Relaxed structures: Ba2ZrSnO6

One point defect at a time was put into Ba2ZrSnO6: O vacancy (next to 2 Zr); Ba vacancy; Sn interstitial. The perfect cell has 30 atoms. Its lattice was held, and the atoms relaxed.

A neutral O vacancy (next to 2 Zr) in Ba2ZrSnO6 (P4/mmm), 30-atom cell, relaxed in PBEsol:
{"group": "C2/m", "cell": {"a": 11.751, "b": 8.279, "c": 9.27, "beta": 108.05}, "sites": [["Ba", "4f", 0.25, 0.25, 0.5], ["Ba", "8j", 0.0832, 0.25, 0.833], ["O", "2b", 0, 0.5, 0], ["O", "4h", 0, 0.2487, 0.5], ["O", "4i", 0.0787, 0, 0.3289], ["O", "4i", 0.0813, 0.5, 0.3305], ["O", "4i", 0.1693, 0, 0.6631], ["O", "4i", 0.1695, 0.5, 0.662], ["O", "4i", 0.2474, 0, 0.9974], ["O", "8j", 0.1645, 0.2499, 0.1643], ["Sn", "2c", 0, 0, 0.5], ["Sn", "4i", 0.1661, 0.5, 0.1663], ["Zr", "2d", 0, 0.5, 0.5], ["Zr", "4i", 0.1667, 0, 0.1665]]}

A neutral Ba vacancy in Ba2ZrSnO6 (P4/mmm), 30-atom cell, spin-polarized, relaxed in PBEsol:
29
Lattice="5.8538 0 4.1701 0 5.8538 4.1701 -5.8538 -5.8538 4.1701" pbc="T T T"
O 0.007 -0.117 1.786
O -4.331 -4.434 3.814
Zr 0.002 0.047 3.839
Sn -2.948 -2.932 3.894
O -1.452 -1.491 3.872
O 1.464 -1.472 3.898
O -1.535 1.412 3.94
O 1.518 1.423 3.93
Ba -0.017 2.922 5.937
O -2.787 -2.938 5.954
Ba 0.017 -2.922 5.972
Ba -2.944 -0.033 5.959
O 0 0 5.955
Ba 2.944 0.033 5.951
O 2.788 2.938 5.955
O -1.507 -4.418 8.001
Sn -2.927 -2.927 8.04
O -1.518 -1.423 7.98
O 1.535 -1.412 7.97
O -1.464 1.472 8.012
O 1.452 1.491 8.038
Sn 2.948 2.932 8.016
O -4.347 -1.436 8.079
Zr -0.002 -0.047 8.071
O 4.331 4.434 8.096
Ba -2.927 0 10.125
O -0.007 0.117 10.124
O 2.927 2.927 10.125
Zr 0 0 12.21

A neutral Sn interstitial in Ba2ZrSnO6 (P4/mmm), 30-atom cell, relaxed in PBEsol:
31
Lattice="5.8538 0 4.1701 0 5.8538 4.1701 -5.8538 -5.8538 4.1701" pbc="T T T"
O -0.159 -0.057 1.745
O -4.405 -4.343 3.824
Sn -2.93 -2.871 3.813
O 1.472 1.429 3.756
O 1.443 -1.443 3.87
Zr -0.065 0.065 3.87
O -1.49 1.49 3.87
O -1.429 -1.472 3.984
Ba 2.958 0.073 5.921
Ba 2.337 5.327 5.922
Sn -1.432 -4.421 5.955
O -2.929 -2.925 5.955
Ba 0.527 -2.337 5.988
Ba -2.851 -0.013 5.988
O 0.057 0.159 5.994
O 2.771 2.77 5.988
Ba -0.073 2.896 5.988
O -1.536 1.511 7.792
O 4.314 4.4 7.881
O 1.618 -1.327 7.981
Sn 2.929 2.924 8.04
Sn -2.983 -2.924 8.097
O -4.527 -1.618 8.099
O -1.51 -1.449 8.086
Zr 0.02 0.07 8.212
O 1.453 1.54 8.199
O -1.511 -4.317 8.287
Ba 0.013 -3.003 10.092
O 0.514 -0.514 10.125
O 3.084 3.083 10.092
Zr -0.07 -0.02 12.038
